RbKH2I4 (I222)

RbKH2I4 was derived from RbAgH2Br4 (I222) by replacing Br by I, then replacing Ag by K.

r2SCAN: meta-GGA DFT (our DFT code), gave the structure
HSE06: hybrid DFT (our DFT code), relaxed for itself
PBEsol: plane-wave DFT (our DFT code), relaxed for itself

Computing times, on virtual CPUs of a shared AMD EPYC server
Method | k-points | One run
r2SCAN (our DFT code) | 4×4×4 | 53 s on 1 CPU
PBEsol (our DFT code) | 4×4×4 | 21 s on 1 CPU
HISS (our DFT code) | 3×3×3 | 2.3 min on 1 CPU
HSE06 (our DFT code) | 3×3×3 | 1.9 min on 1 CPU
One run is the wall time to compute the 8-atom cell from scratch, at fixed geometry with those k-points, plus any analysis of its bands, orbitals and charges, which differs between methods. Semilocal runs correct the energies, forces and stresses of HISS (our DFT code) and HSE06 (our DFT code) for a coarse k-mesh, and a single run's time leaves them out.

The cell's proportions changed by 33% as it relaxed. To within 0.02 Å, the relaxed crystal has the higher symmetry I422. In a test of crystals so near a higher symmetry, about one in twenty had stopped over 1 meV per atom short of its minimum. Spin-orbit coupling is left out of the properties listed below, though the crystal holds I. The formation energy's elemental references include the I2 molecule. The HSE06 k-mesh is coarse, which can put its gap about 0.05 eV off.

data_RbKH2I4
_symmetry_space_group_name_H-M 'I222'
_symmetry_Int_Tables_number 23
_cell_length_a 8.126
_cell_length_b 8.127
_cell_length_c 8.888
_cell_angle_alpha 90
_cell_angle_beta 90
_cell_angle_gamma 90
loop_
_atom_site_label
_atom_site_fract_x
_atom_site_fract_y
_atom_site_fract_z
H1 0 0.5 0.25
I1 0.3335 0.1665 0.25
Rb1 0 0 0
K1 0 0 0.5

Band gap (eV): r2SCAN gives 4.23, HSE06 gives 4.69, PBEsol gives 3.76
Formation energy (eV/atom): r2SCAN gives −0.983, HSE06 gives −0.881, PBEsol gives −0.922
Volume per atom (Å³): r2SCAN gives 36.68, HSE06 gives 37.93, PBEsol gives 35.17
Mean static permittivity: r2SCAN gives 9.5
Bulk modulus (GPa): HSE06 gives 9, PBEsol gives 10

In r2SCAN the gap is indirect; the valence edge is mainly I p; the conduction edge is mainly I p and H s. LDA in the program VASP disagrees on the volume per atom, giving 32.29 Å³.

At 0 K, r2SCAN finds no imaginary vibration at the zone centre, though PBEsol finds a vibration that is very soft or unstable.